Nb2VGe2 (P4/mbm)

The starting structure is that of Nb3Ga2 (P4/mbm), with the Nb on one of its sites replaced by V, and Ga replaced by Ge.

Method
VASP relaxed the atoms and the lattice in PBE, with PBE PAW potentials (V_pv, Ge_d, Nb_pv), a 520 eV cutoff, Gaussian smearing of 0.1 eV and 4×4×7 k-points along the computed cell's own vectors. The spins are collinear and spin–orbit coupling is left out, so no moment has an orbital part. An atom's moment is the part within a sphere round it, so the atoms' moments needn't add up to the cell's. In a test, a search of spin orders like the one below ended with antiparallel spins for three in four known antiferromagnets, and with parallel ones for seven in eight ferromagnets.

Computing times, on virtual CPUs of a shared Intel Xeon server
Method | k-points | Work | Runs | Total CPU time
PBE (VASP) | 4×4×7 | 1 cell of 10 atoms, relaxed | 6 | 7.8 h
A total includes any relaxation, mostly from another method's geometry, and further runs for band edges, spin states, other properties or references, whose cells and meshes can differ.

The PBE formation energy is against the pure elements, each relaxed by the same method, and has no fitted corrections. In a test on known compounds, such values lay typically 0.05 eV per atom from measured enthalpies, and over 0.18 in one case of ten. It doesn't show whether the crystal is stable against other compounds.

Results
Net spin moment of the 10-atom cell: PBE gives 0.68 μB
Formation energy: PBE gives −0.362 eV/atom
Volume: PBE gives 16.20 Å³ per atom

In PBE the state given has parallel spins, and no gap or one of under 0.1 eV. Its spins started with sizes of 2.5 μB on V. The crystal was first relaxed from a start with parallel spins, and two other patterns of signs were then tried at that geometry. The first state is the one given. The nearest other had no atom with a moment of 0.1 μB or more, with a net moment of 0.00 μB for this cell, and lay within 1 meV per atom of V of it, above or below. So small a difference leaves the true order open. The relaxation kept the symmetry of the atoms and their starting spins. Any distortions of under 0.02 Å were then averaged out.

Structure
The crystal is tetragonal (P4/mbm). Its 10-atom cell in POSCAR format:
Nb2VGe2
1.0
6.6723 0 0
0 6.6723 0
0 0 3.6394
V Ge Nb
2 4 4
Direct
0 0 0
0.5 0.5 0
0.3635 0.8635 0
0.1365 0.3635 0
0.8635 0.6365 0
0.6365 0.1365 0
0.1682 0.6682 0.5
0.3318 0.1682 0.5
0.6682 0.8318 0.5
0.8318 0.3318 0.5

Spin moments in μB, in the same order of atoms:
PBE: 0.35 0.35 0.00 0.00 0.00 0.00 −0.02 −0.02 −0.02 −0.02